Trigonal Ga4Al3P3As4 from first principles

The starting structure is that of GaAs (F-43m), with 3/7 of the Ga replaced by Al and 3/7 of the As replaced by P in one ordered arrangement.

We optimised the atoms and lattice with plane-wave PBE in VASP, keeping the symmetry. We then ran r2SCAN (VASP) on the result. For comparison we relaxed it with the machine-learned potential PET-MAD-S 1.6.

Computing times, on virtual CPUs of a shared server
Method | k-points | One run
PBE (VASP) | 7×7×7 | 4.9 min on 4 CPUs
r2SCAN (VASP) | 7×7×7 | 24 min on 8 CPUs
PET-MAD-S 1.6 | n/a | under 1 s on 1 CPU
One run is the wall time to compute the 14-atom cell from scratch, at fixed geometry with those k-points, plus any analysis of its bands, orbitals and charges, which differs between methods.

The formation energy's elemental references include orthorhombic P.

The crystal is trigonal (R3m). Its primitive cell in POSCAR format:
Ga4Al3P3As4
1.0
-3.989 0 0
1.9945 -3.4546 0
1.9945 1.1515 22.7899
Al P Ga As
3 3 4 4
Direct
0.5691 0.2846 0.8537
0.8562 0.4281 0.2843
0.4311 0.7156 0.1467
0.4994 0.2497 0.7491
0.6428 0.8214 0.4642
0.7863 0.3931 0.1794
0.9999 0 0.9999
0.1438 0.5719 0.7156
0.7126 0.8563 0.5689
0.2873 0.1436 0.4309
0.9273 0.9637 0.891
0.0711 0.5356 0.6067
0.2145 0.1072 0.3217
0.3586 0.6793 0.0379

At 0 K, PET-MAD-S 1.6 finds no imaginary vibration in a supercell of 56 atoms.

Property | Method and value
Band gap (eV) | PBE gives 0.95, r2SCAN gives 1.38
Formation energy (eV/atom) | PBE gives −0.440, PET-MAD-S 1.6 gives −0.548
Volume per atom (Å³) | PBE gives 22.43, PET-MAD-S 1.6 gives 21.76
Bulk modulus (GPa) | PET-MAD-S 1.6 gives 71
Harmonic-mean electron mass (m_e) | PBE gives 0.097
Harmonic-mean hole mass (m_e) | PBE gives 0.18

In PBE the gap is direct; the valence edge is mainly As p; the conduction edge is mainly Ga s and P s.